Relaxed structures: RuO2

A uniaxial stress strained RuO2 along [110]. Positive strain is tensile. The atoms and the rest of the lattice relaxed, so that the only stress is the imposed one.

RuO2 (P42/mnm), relaxed in PBE (CP2K):
{"group": "P4_2/mnm", "cell": {"a": 4.533, "c": 3.128}, "sites": [["O", "4f", 0.194, 0.806, 0.5], ["Ru", "2a", 0, 0, 0]]}

RuO2 (P42/mnm), +0.75% uniaxial strain along [110], relaxed in PBEsol (our DFT code):
{"group": "Cmmm", "cell": {"a": 6.319, "b": 6.363, "c": 3.083}, "sites": [["O", "4h", 0.1942, 0, 0.5], ["O", "4i", 0, 0.3055, 0], ["Ru", "2a", 0, 0, 0], ["Ru", "2c", 0, 0.5, 0.5]]}

RuO2 (P42/mnm), +0.75% uniaxial strain along [110], relaxed in LDA (VASP):
{"group": "Cmmm", "cell": {"a": 6.271, "b": 6.314, "c": 3.07}, "sites": [["O", "4h", 0.1939, 0, 0.5], ["O", "4i", 0, 0.3058, 0], ["Ru", "2a", 0, 0, 0], ["Ru", "2c", 0, 0.5, 0.5]]}

RuO2 (P42/mnm), +0.75% uniaxial strain along [110], relaxed in r2SCAN (our DFT code):
{"group": "Cmmm", "cell": {"a": 6.337, "b": 6.382, "c": 3.098}, "sites": [["O", "4h", 0.1949, 0, 0.5], ["O", "4i", 0, 0.3048, 0], ["Ru", "2a", 0, 0, 0], ["Ru", "2c", 0, 0.5, 0.5]]}

RuO2 (P42/mnm), +0.75% uniaxial strain along [110], relaxed in PBE (CP2K):
{"group": "Cmmm", "cell": {"a": 6.414, "b": 6.459, "c": 3.119}, "sites": [["O", "4h", 0.1943, 0, 0.5], ["O", "4i", 0, 0.3055, 0], ["Ru", "2a", 0, 0, 0], ["Ru", "2c", 0, 0.5, 0.5]]}

RuO2 (P42/mnm), +1.5% uniaxial strain along [110], relaxed in PBEsol (our DFT code):
{"group": "Cmmm", "cell": {"a": 6.322, "b": 6.411, "c": 3.073}, "sites": [["O", "4h", 0.1945, 0, 0.5], ["O", "4i", 0, 0.305, 0], ["Ru", "2a", 0, 0, 0], ["Ru", "2c", 0, 0.5, 0.5]]}

RuO2 (P42/mnm), +1.5% uniaxial strain along [110], relaxed in LDA (VASP):
{"group": "Cmmm", "cell": {"a": 6.274, "b": 6.361, "c": 3.061}, "sites": [["O", "4h", 0.1942, 0, 0.5], ["O", "4i", 0, 0.3052, 0], ["Ru", "2a", 0, 0, 0], ["Ru", "2c", 0, 0.5, 0.5]]}

RuO2 (P42/mnm), +1.5% uniaxial strain along [110], relaxed in r2SCAN (our DFT code):
{"group": "Cmmm", "cell": {"a": 6.339, "b": 6.43, "c": 3.09}, "sites": [["O", "4h", 0.1951, 0, 0.5], ["O", "4i", 0, 0.3043, 0], ["Ru", "2a", 0, 0, 0], ["Ru", "2c", 0, 0.5, 0.5]]}

RuO2 (P42/mnm), +1.5% uniaxial strain along [110], relaxed in PBE (CP2K):
{"group": "Cmmm", "cell": {"a": 6.417, "b": 6.507, "c": 3.11}, "sites": [["O", "4h", 0.1945, 0, 0.5], ["O", "4i", 0, 0.3051, 0], ["Ru", "2a", 0, 0, 0], ["Ru", "2c", 0, 0.5, 0.5]]}

RuO2 (P42/mnm), +2.25% uniaxial strain along [110], relaxed in PBEsol (our DFT code):
{"group": "Cmmm", "cell": {"a": 6.326, "b": 6.458, "c": 3.064}, "sites": [["O", "4h", 0.1947, 0, 0.5], ["O", "4i", 0, 0.3045, 0], ["Ru", "2a", 0, 0, 0], ["Ru", "2c", 0, 0.5, 0.5]]}

RuO2 (P42/mnm), +2.25% uniaxial strain along [110], relaxed in LDA (VASP):
{"group": "Cmmm", "cell": {"a": 6.277, "b": 6.408, "c": 3.052}, "sites": [["O", "4h", 0.1945, 0, 0.5], ["O", "4i", 0, 0.3047, 0], ["Ru", "2a", 0, 0, 0], ["Ru", "2c", 0, 0.5, 0.5]]}

RuO2 (P42/mnm), +2.25% uniaxial strain along [110], relaxed in r2SCAN (our DFT code):
{"group": "Cmmm", "cell": {"a": 6.341, "b": 6.477, "c": 3.082}, "sites": [["O", "4h", 0.1953, 0, 0.5], ["O", "4i", 0, 0.3039, 0], ["Ru", "2a", 0, 0, 0], ["Ru", "2c", 0, 0.5, 0.5]]}

RuO2 (P42/mnm), +2.25% uniaxial strain along [110], relaxed in PBE (CP2K):
{"group": "Cmmm", "cell": {"a": 6.42, "b": 6.555, "c": 3.101}, "sites": [["O", "4h", 0.1947, 0, 0.5], ["O", "4i", 0, 0.3047, 0], ["Ru", "2a", 0, 0, 0], ["Ru", "2c", 0, 0.5, 0.5]]}

RuO2 (P42/mnm), +2.25% uniaxial strain along [110], other dimensions held, relaxed in PBEsol (our DFT code):
{"group": "Cmmm", "cell": {"a": 6.316, "b": 6.458, "c": 3.092}, "sites": [["O", "4h", 0.1939, 0, 0.5], ["O", "4i", 0, 0.3053, 0], ["Ru", "2a", 0, 0, 0], ["Ru", "2c", 0, 0.5, 0.5]]}

RuO2 (P42/mnm), +2.25% uniaxial strain along [110], other dimensions held, relaxed in LDA (VASP):
{"group": "Cmmm", "cell": {"a": 6.267, "b": 6.408, "c": 3.08}, "sites": [["O", "4h", 0.1936, 0, 0.5], ["O", "4i", 0, 0.3055, 0], ["Ru", "2a", 0, 0, 0], ["Ru", "2c", 0, 0.5, 0.5]]}

RuO2 (P42/mnm), +2.25% uniaxial strain along [110], other dimensions held, relaxed in r2SCAN (our DFT code):
{"group": "Cmmm", "cell": {"a": 6.335, "b": 6.477, "c": 3.107}, "sites": [["O", "4h", 0.1947, 0, 0.5], ["O", "4i", 0, 0.3045, 0], ["Ru", "2a", 0, 0, 0], ["Ru", "2c", 0, 0.5, 0.5]]}

RuO2 (P42/mnm), +2.25% uniaxial strain along [110], other dimensions held, relaxed in PBE (CP2K):
{"group": "Cmmm", "cell": {"a": 6.411, "b": 6.555, "c": 3.128}, "sites": [["O", "4h", 0.194, 0, 0.5], ["O", "4i", 0, 0.3054, 0], ["Ru", "2a", 0, 0, 0], ["Ru", "2c", 0, 0.5, 0.5]]}
